Relaxed structures: PdCoNi6

Hydrostatic pressure was applied to PdCoNi6. The atoms and the lattice relaxed at each pressure.

PdCoNi6 (R-3m), at 5 GPa, spin-polarized, relaxed in PBEsol (VASP):
{"group": "R-3m", "cell": {"a": 3.938, "c": 19.36}, "sites": [["Co", "3b", 0, 0, 0.5], ["Ni", "6c", 0, 0, 0.1288], ["Ni", "6c", 0, 0, 0.2505], ["Ni", "6c", 0, 0, 0.3801], ["Pd", "3a", 0, 0, 0]]}

PdCoNi6 (R-3m), at 10 GPa, spin-polarized, relaxed in PBEsol (VASP):
{"group": "R-3m", "cell": {"a": 3.912, "c": 19.23}, "sites": [["Co", "3b", 0, 0, 0.5], ["Ni", "6c", 0, 0, 0.1287], ["Ni", "6c", 0, 0, 0.2505], ["Ni", "6c", 0, 0, 0.38], ["Pd", "3a", 0, 0, 0]]}

PdCoNi6 (R-3m), at 20 GPa, spin-polarized, relaxed in PBEsol (VASP):
{"group": "R-3m", "cell": {"a": 3.866, "c": 19.003}, "sites": [["Co", "3b", 0, 0, 0.5], ["Ni", "6c", 0, 0, 0.1287], ["Ni", "6c", 0, 0, 0.2505], ["Ni", "6c", 0, 0, 0.3799], ["Pd", "3a", 0, 0, 0]]}
